Relaxed structures: PbO2

In PbO2, one Pb atom in 8 was replaced by Al, Ga or Sn. All runs used one cell of 24 atoms, in which the atoms and the lattice relaxed.

PbO2 (Pnma), relaxed in r2SCAN (our DFT code):
{"group": "Pnma", "cell": {"a": 8.088, "b": 3.511, "c": 5.632}, "sites": [["O", "4c", 0.11, 0.75, 0.8957], ["O", "4c", 0.1358, 0.75, 0.3819], ["Pb", "4c", 0.1642, 0.25, 0.1501]]}

PbO2 (Pnma), relaxed in HSE12s (our DFT code):
{"group": "Pnma", "cell": {"a": 7.975, "b": 3.48, "c": 5.544}, "sites": [["O", "4c", 0.1081, 0.75, 0.893], ["O", "4c", 0.1426, 0.75, 0.3763], ["Pb", "4c", 0.1636, 0.25, 0.1477]]}

PbO2 (Pnma), relaxed in LDA (CP2K):
{"group": "Pnma", "cell": {"a": 7.948, "b": 3.453, "c": 5.534}, "sites": [["O", "4c", 0.1113, 0.75, 0.9007], ["O", "4c", 0.1334, 0.75, 0.39], ["Pb", "4c", 0.1616, 0.25, 0.1573]]}

Al substituting for Pb in PbO2 (Pnma), 1 in 8, relaxed in r2SCAN (our DFT code):
24
Lattice="0.1755 3.4299 5.5745 0.1755 -3.4299 5.5745 8.1881 0 0.2549" pbc="T T T"
O 1.332 -0.592 1.901
Pb 5.551 0.857 2.167
O 3.412 0.857 2.476
O 5.109 -0.932 3.594
O 7.171 0.857 3.644
Pb 2.823 -0.848 3.761
O 0.997 -1.066 4.903
Pb 7.049 -0.882 4.921
Pb 7.049 2.597 4.921
O 0.997 2.781 4.903
O 3.005 0.857 5.134
O 2.97 -2.572 5.235
Al 1.316 -2.572 6.218
O 7.546 -2.572 6.415
O 5.436 -0.837 6.405
O 7.555 0.857 6.364
O 5.436 2.552 6.405
Pb 1.474 0.857 6.629
O 1.507 -1.123 7.476
Pb 5.684 0.857 7.739
O 3.329 0.857 8.011
O 7.439 0.857 9.12
O 5.284 -0.783 9.169
Pb 2.998 -0.867 9.336

Al substituting for Pb in PbO2 (Pnma), 1 in 8, relaxed in PBEsol (our DFT code):
24
Lattice="0.1444 3.422 5.5788 0.1444 -3.422 5.5788 8.2164 0 0.2086" pbc="T T T"
O 1.326 -0.599 1.913
Pb 5.56 0.855 2.148
O 3.398 0.855 2.421
O 5.102 -0.919 3.574
O 7.197 0.855 3.61
Pb 2.797 -0.849 3.724
O 0.977 -1.02 4.935
Pb 7.038 -0.878 4.907
Pb 7.038 2.589 4.907
O 0.977 2.731 4.935
O 3.031 0.855 5.097
O 2.935 -2.566 5.194
Al 1.299 -2.566 6.226
O 7.553 -2.566 6.386
O 5.407 -0.843 6.379
O 7.529 0.855 6.355
O 5.407 2.554 6.379
Pb 1.457 0.855 6.56
O 1.47 -1.112 7.492
Pb 5.658 0.855 7.723
O 3.309 0.855 7.964
O 7.413 0.855 9.109
O 5.246 -0.792 9.153
Pb 2.941 -0.862 9.302

Al substituting for Pb in PbO2 (Pnma), 1 in 8, relaxed in LDA (CP2K):
24
Lattice="0.1684 3.383 5.4676 0.1684 -3.383 5.4676 8.0219 0 0.2449" pbc="T T T"
O 1.255 -0.604 1.939
Pb 5.397 0.846 2.062
O 3.302 0.846 2.438
O 5.018 -0.92 3.477
O 7.026 0.846 3.525
Pb 2.799 -0.839 3.742
O 0.997 -1.066 4.85
Pb 6.934 -0.869 4.773
Pb 6.934 2.56 4.773
O 0.997 2.757 4.85
O 2.947 0.846 5.087
O 2.966 -2.537 5.193
Al 1.294 -2.537 6.155
O 5.298 -0.819 6.214
O 7.397 0.846 6.197
O 5.298 2.51 6.214
O 7.357 -2.537 6.258
Pb 1.42 0.846 6.549
O 1.424 -1.087 7.407
Pb 5.538 0.846 7.53
O 3.246 0.846 7.89
O 5.186 -0.771 8.944
O 7.305 0.846 8.888
Pb 2.968 -0.853 9.209

Ga substituting for Pb in PbO2 (Pnma), 1 in 8, relaxed in r2SCAN (our DFT code):
24
Lattice="0.1413 3.4774 5.5964 0.1413 -3.4774 5.5964 8.1001 0 0.2073" pbc="T T T"
O 1.266 -0.713 1.972
Pb 5.468 0.869 2.134
O 3.316 0.869 2.418
O 5.027 -0.965 3.567
O 7.028 0.869 3.61
Pb 2.778 -0.854 3.733
Pb 6.929 -0.893 4.905
O 0.965 -0.71 4.888
O 0.965 2.449 4.888
Pb 6.929 2.632 4.905
O 3.153 0.869 5.117
O 2.75 -2.608 5.177
O 7.524 -2.608 6.334
O 5.337 -0.904 6.407
O 7.343 0.869 6.386
O 5.337 2.643 6.407
Ga 1.347 -2.608 6.493
Pb 1.463 0.869 6.5
O 1.408 -1.025 7.569
Pb 5.573 0.869 7.724
O 3.279 0.869 8.004
O 5.168 -0.773 9.163
O 7.322 0.869 9.173
Pb 2.919 -0.885 9.329

Ga substituting for Pb in PbO2 (Pnma), 1 in 8, relaxed in PBEsol (our DFT code):
24
Lattice="0.1228 3.4466 5.5922 0.1228 -3.4466 5.5922 8.1895 0 0.178" pbc="T T T"
O 1.273 -0.676 1.98
Pb 5.521 0.862 2.123
O 3.36 0.862 2.386
O 5.075 -0.932 3.556
O 7.143 0.862 3.58
Pb 2.784 -0.849 3.708
O 0.966 -0.861 4.943
Pb 6.985 -0.881 4.888
O 0.966 2.585 4.943
Pb 6.985 2.604 4.888
O 3.1 0.862 5.085
O 2.876 -2.585 5.164
O 7.512 -2.585 6.332
O 7.436 0.862 6.35
Ga 1.313 -2.585 6.353
O 5.361 -0.867 6.377
O 5.361 2.59 6.377
Pb 1.445 0.862 6.501
O 1.396 -1.047 7.572
Pb 5.61 0.862 7.711
O 3.289 0.862 7.96
O 5.197 -0.791 9.148
O 7.361 0.862 9.125
Pb 2.907 -0.874 9.3

Ga substituting for Pb in PbO2 (Pnma), 1 in 8, relaxed in LDA (CP2K):
24
Lattice="0.1174 3.4012 5.4857 0.1174 -3.4012 5.4857 7.9912 0 0.1714" pbc="T T T"
O 1.198 -0.692 2.013
Pb 5.351 0.85 2.016
O 3.244 0.85 2.357
O 4.965 -0.922 3.433
O 6.959 0.85 3.477
Pb 2.75 -0.839 3.686
Pb 6.843 -0.87 4.744
Pb 6.843 2.57 4.744
O 0.962 -0.87 4.892
O 0.962 2.57 4.892
O 3.024 0.85 5.036
O 2.872 -2.551 5.101
O 7.295 -2.551 6.189
O 5.209 -0.85 6.192
O 7.248 0.85 6.189
O 5.209 2.551 6.192
Ga 1.295 -2.551 6.29
Pb 1.388 0.85 6.432
O 1.315 -1.008 7.498
Pb 5.442 0.85 7.502
O 3.199 0.85 7.838
O 5.082 -0.778 8.918
O 7.191 0.85 8.91
Pb 2.867 -0.861 9.171

Sn substituting for Pb in PbO2 (Pnma), 1 in 8, relaxed in r2SCAN (our DFT code):
24
Lattice="-0.0059 3.4884 5.5964 -0.0059 -3.4884 5.5964 8.0618 0 -0.0086" pbc="T T T"
Pb 5.34 0.872 1.954
O 1.111 -0.783 2.075
O 3.134 0.872 2.186
O 4.906 -0.893 3.39
O 6.955 0.872 3.456
Pb 2.683 -0.87 3.639
Pb 6.75 -0.883 4.753
Pb 6.75 2.627 4.753
O 2.905 0.872 4.947
O 2.897 -2.616 4.993
O 0.889 -0.941 5.02
O 0.889 2.685 5.02
O 7.222 -2.616 6.192
O 5.126 -0.864 6.248
O 7.193 0.872 6.173
O 5.126 2.608 6.248
Sn 1.314 -2.616 6.401
Pb 1.305 0.872 6.455
Pb 5.342 0.872 7.559
O 1.105 -0.961 7.671
O 3.092 0.872 7.83
O 4.9 -0.851 8.986
O 6.989 0.872 9.025
Pb 2.677 -0.874 9.236

Sn substituting for Pb in PbO2 (Pnma), 1 in 8, relaxed in PBEsol (our DFT code):
24
Lattice="-0.0078 3.4811 5.6071 -0.0078 -3.4811 5.6071 8.0993 0 -0.0114" pbc="T T T"
Pb 5.368 0.87 1.963
O 1.101 -0.787 2.085
O 3.141 0.87 2.185
O 4.93 -0.886 3.395
O 7.004 0.87 3.455
Pb 2.692 -0.867 3.639
Pb 6.776 -0.88 4.766
Pb 6.776 2.621 4.766
O 2.916 -2.611 5.002
O 0.895 -0.932 5.032
O 2.936 0.87 4.959
O 0.895 2.672 5.032
O 7.253 -2.611 6.203
O 7.216 0.87 6.186
O 5.134 -0.866 6.252
O 5.134 2.607 6.252
Sn 1.321 -2.611 6.412
Pb 1.313 0.87 6.456
Pb 5.367 0.87 7.574
O 1.094 -0.953 7.693
O 3.107 0.87 7.84
O 4.922 -0.855 9.002
O 7.026 0.87 9.038
Pb 2.685 -0.873 9.246

Sn substituting for Pb in PbO2 (Pnma), 1 in 8, relaxed in HSE12s (our DFT code):
24
Lattice="0.0349 3.4518 5.511 0.0349 -3.4518 5.511 7.9904 0 0.0502" pbc="T T T"
O 1.178 -0.774 2.008
Pb 5.302 0.863 1.983
O 3.162 0.863 2.215
O 4.878 -0.897 3.393
O 6.855 0.863 3.475
Pb 2.693 -0.861 3.592
Pb 6.731 -0.873 4.733
Pb 6.731 2.599 4.733
O 2.873 -2.589 4.926
O 0.893 -0.935 4.9
O 2.854 0.863 4.887
O 0.893 2.661 4.9
O 7.201 0.863 6.138
O 7.195 -2.589 6.157
O 5.184 -0.847 6.227
O 5.184 2.573 6.227
Sn 1.315 -2.589 6.277
Pb 1.329 0.863 6.364
O 1.213 -0.951 7.518
Pb 5.346 0.863 7.508
O 3.124 0.863 7.742
O 4.913 -0.829 8.904
O 6.947 0.863 8.96
Pb 2.728 -0.865 9.103

Sn substituting for Pb in PbO2 (Pnma), 1 in 8, relaxed in LDA (CP2K):
24
Lattice="0.0005 3.435 5.5075 0.0005 -3.435 5.5075 7.9265 0 0.0005" pbc="T T T"
Pb 5.239 0.859 1.889
O 1.072 -0.791 2.097
O 3.074 0.859 2.186
O 4.84 -0.871 3.308
O 6.865 0.859 3.368
Pb 2.668 -0.857 3.621
Pb 6.658 -0.866 4.646
Pb 6.658 2.584 4.646
O 2.882 -2.576 4.947
O 2.88 0.859 4.91
O 0.887 -0.915 4.967
O 0.887 2.633 4.967
O 7.086 -2.576 6.078
O 5.026 -0.853 6.11
O 7.064 0.859 6.058
O 5.026 2.57 6.11
Sn 1.282 -2.576 6.347
Pb 1.272 0.859 6.388
Pb 5.243 0.859 7.404
O 1.073 -0.926 7.605
O 3.05 0.859 7.733
O 4.84 -0.847 8.816
O 6.889 0.859 8.856
Pb 2.668 -0.861 9.129
